Relaxed structures: MgZn3S2Te2

A uniaxial stress strained MgZn3S2Te2 along [100]. Positive strain is tensile. Indices refer to the conventional cell of the ordered crystal (C2). On the tetragonal axes of the simpler crystal in which Zn and Mg aren't told apart, [100] is of the type <101>. The atoms and the rest of the lattice relaxed, so that the only stress is the imposed one.

MgZn3S2Te2 (C2), relaxed in HSE06:
{"group": "C2", "cell": {"a": 12.975, "b": 5.847, "c": 5.869, "beta": 116.22}, "sites": [["Mg", "2b", 0, 0.8249, 0.5], ["S", "4c", 0.1291, 0.6202, 0.8881], ["Te", "4c", 0.1267, 0.1346, 0.3716], ["Zn", "2a", 0, 0.4135, 0], ["Zn", "4c", 0.2498, 0.8759, 0.2119]]}

MgZn3S2Te2 (C2), relaxed in HISS:
{"group": "C2", "cell": {"a": 12.905, "b": 5.814, "c": 5.838, "beta": 116.16}, "sites": [["Mg", "2b", 0, 0.8241, 0.5], ["S", "4c", 0.1294, 0.6199, 0.8893], ["Te", "4c", 0.1268, 0.1353, 0.3714], ["Zn", "2a", 0, 0.4135, 0], ["Zn", "4c", 0.2499, 0.876, 0.2118]]}

MgZn3S2Te2 (C2), -1.6% uniaxial strain along [100], relaxed in HSE06:
{"group": "C2", "cell": {"a": 12.768, "b": 5.893, "c": 5.885, "beta": 116.2}, "sites": [["Mg", "2a", 0, 0.5743, 0], ["S", "4c", 0.1291, 0.3709, 0.3881], ["Te", "4c", 0.1265, 0.8855, 0.8716], ["Zn", "2b", 0, 0.1627, 0.5], ["Zn", "4c", 0.2497, 0.6251, 0.7121]]}

MgZn3S2Te2 (C2), -1.6% uniaxial strain along [100], relaxed in PBEsol:
{"group": "C2", "cell": {"a": 12.615, "b": 5.826, "c": 5.829, "beta": 116.05}, "sites": [["Mg", "2b", 0, 0.8204, 0.5], ["S", "4c", 0.1305, 0.6197, 0.8925], ["Te", "4c", 0.1266, 0.1375, 0.3712], ["Zn", "2a", 0, 0.4137, 0], ["Zn", "4c", 0.2498, 0.8757, 0.2122]]}

MgZn3S2Te2 (C2), -1.6% uniaxial strain along [100], relaxed in r2SCAN:
{"group": "C2", "cell": {"a": 12.719, "b": 5.865, "c": 5.859, "beta": 116.13}, "sites": [["Mg", "2a", 0, 0.5729, 0], ["S", "4c", 0.1297, 0.3703, 0.39], ["Te", "4c", 0.1265, 0.8864, 0.8712], ["Zn", "2b", 0, 0.1631, 0.5], ["Zn", "4c", 0.2498, 0.6254, 0.7121]]}

MgZn3S2Te2 (C2), -0.8% uniaxial strain along [100], relaxed in HSE06:
{"group": "C2", "cell": {"a": 12.872, "b": 5.87, "c": 5.876, "beta": 116.2}, "sites": [["Mg", "2b", 0, 0.8246, 0.5], ["S", "4c", 0.1291, 0.6205, 0.8881], ["Te", "4c", 0.1266, 0.1351, 0.3716], ["Zn", "2a", 0, 0.4131, 0], ["Zn", "4c", 0.2498, 0.8755, 0.212]]}

MgZn3S2Te2 (C2), -0.8% uniaxial strain along [100], relaxed in PBEsol:
{"group": "C2", "cell": {"a": 12.717, "b": 5.803, "c": 5.819, "beta": 116.04}, "sites": [["Mg", "2b", 0, 0.8207, 0.5], ["S", "4c", 0.1305, 0.6194, 0.8925], ["Te", "4c", 0.1267, 0.1371, 0.3712], ["Zn", "2a", 0, 0.4141, 0], ["Zn", "4c", 0.2499, 0.8761, 0.2121]]}

MgZn3S2Te2 (C2), -0.8% uniaxial strain along [100], relaxed in r2SCAN:
{"group": "C2", "cell": {"a": 12.822, "b": 5.842, "c": 5.85, "beta": 116.12}, "sites": [["Mg", "2b", 0, 0.8232, 0.5], ["S", "4c", 0.1296, 0.62, 0.89], ["Te", "4c", 0.1267, 0.1359, 0.3713], ["Zn", "2a", 0, 0.4135, 0], ["Zn", "4c", 0.2498, 0.8758, 0.212]]}

MgZn3S2Te2 (C2), +0.8% uniaxial strain along [100], relaxed in HSE06:
{"group": "C2", "cell": {"a": 13.079, "b": 5.824, "c": 5.863, "beta": 116.26}, "sites": [["Mg", "2b", 0, 0.8253, 0.5], ["S", "4c", 0.129, 0.6199, 0.8881], ["Te", "4c", 0.1268, 0.1341, 0.3716], ["Zn", "2a", 0, 0.4138, 0], ["Zn", "4c", 0.2499, 0.8763, 0.2118]]}

MgZn3S2Te2 (C2), +0.8% uniaxial strain along [100], relaxed in PBEsol:
{"group": "C2", "cell": {"a": 12.922, "b": 5.756, "c": 5.805, "beta": 116.09}, "sites": [["Mg", "2b", 0, 0.8215, 0.5], ["S", "4c", 0.1304, 0.6187, 0.8924], ["Te", "4c", 0.1269, 0.1361, 0.3711], ["Zn", "2a", 0, 0.415, 0], ["Zn", "4c", 0.25, 0.3769, 0.7881]]}

MgZn3S2Te2 (C2), +0.8% uniaxial strain along [100], relaxed in r2SCAN:
{"group": "C2", "cell": {"a": 13.029, "b": 5.796, "c": 5.836, "beta": 116.18}, "sites": [["Mg", "2b", 0, 0.8239, 0.5], ["S", "4c", 0.1296, 0.6193, 0.8899], ["Te", "4c", 0.1269, 0.135, 0.3713], ["Zn", "2a", 0, 0.4143, 0], ["Zn", "4c", 0.2499, 0.8766, 0.2117]]}

MgZn3S2Te2 (C2), +1.6% uniaxial strain along [100], relaxed in HSE06:
{"group": "C2", "cell": {"a": 13.183, "b": 5.801, "c": 5.859, "beta": 116.32}, "sites": [["Mg", "2b", 0, 0.8257, 0.5], ["S", "4c", 0.129, 0.6196, 0.888], ["Te", "4c", 0.1269, 0.1337, 0.3716], ["Zn", "2a", 0, 0.4142, 0], ["Zn", "4c", 0.25, 0.8768, 0.2117]]}

MgZn3S2Te2 (C2), +1.6% uniaxial strain along [100], relaxed in PBEsol:
{"group": "C2", "cell": {"a": 13.025, "b": 5.732, "c": 5.8, "beta": 116.14}, "sites": [["Mg", "2b", 0, 0.822, 0.5], ["S", "4c", 0.1303, 0.6184, 0.8924], ["Te", "4c", 0.1271, 0.1356, 0.3711], ["Zn", "2a", 0, 0.4154, 0], ["Zn", "4c", 0.2499, 0.3773, 0.7883]]}

MgZn3S2Te2 (C2), +1.6% uniaxial strain along [100], relaxed in r2SCAN:
{"group": "C2", "cell": {"a": 13.132, "b": 5.772, "c": 5.832, "beta": 116.23}, "sites": [["Mg", "2b", 0, 0.8243, 0.5], ["S", "4c", 0.1296, 0.619, 0.8898], ["Te", "4c", 0.127, 0.1346, 0.3712], ["Zn", "2a", 0, 0.4147, 0], ["Zn", "4c", 0.25, 0.8769, 0.2116]]}

MgZn3S2Te2 (C2), +1.6% uniaxial strain along [100], relaxed in HISS:
{"group": "C2", "cell": {"a": 13.111, "b": 5.768, "c": 5.829, "beta": 116.26}, "sites": [["Mg", "2b", 0, 0.8249, 0.5], ["S", "4c", 0.1294, 0.6192, 0.8892], ["Te", "4c", 0.127, 0.1344, 0.3714], ["Zn", "2a", 0, 0.4142, 0], ["Zn", "4c", 0.25, 0.8768, 0.2116]]}

MgZn3S2Te2 (C2), +1.6% uniaxial strain along [100], other dimensions held, relaxed in HSE06:
{"group": "C2", "cell": {"a": 13.172, "b": 5.847, "c": 5.887, "beta": 116.49}, "sites": [["Mg", "2a", 0, 0.4232, 0], ["S", "4c", 0.1289, 0.6307, 0.8701], ["Te", "4c", 0.127, 0.1164, 0.3826], ["Zn", "2b", 0, 0.8359, 0.5], ["Zn", "4c", 0.2499, 0.3734, 0.7881]]}

MgZn3S2Te2 (C2), +1.6% uniaxial strain along [100], other dimensions held, relaxed in PBEsol:
{"group": "C2", "cell": {"a": 13.025, "b": 5.779, "c": 5.829, "beta": 116.42}, "sites": [["Mg", "2b", 0, 0.8234, 0.5], ["S", "4c", 0.1302, 0.618, 0.892], ["Te", "4c", 0.1272, 0.1356, 0.3707], ["Zn", "2a", 0, 0.4154, 0], ["Zn", "4c", 0.2499, 0.377, 0.7883]]}

MgZn3S2Te2 (C2), +1.6% uniaxial strain along [100], other dimensions held, relaxed in r2SCAN:
{"group": "C2", "cell": {"a": 13.132, "b": 5.819, "c": 5.861, "beta": 116.5}, "sites": [["Mg", "2b", 0, 0.8254, 0.5], ["S", "4c", 0.1295, 0.6187, 0.8895], ["Te", "4c", 0.1271, 0.1345, 0.371], ["Zn", "2a", 0, 0.4145, 0], ["Zn", "4c", 0.25, 0.8768, 0.2117]]}
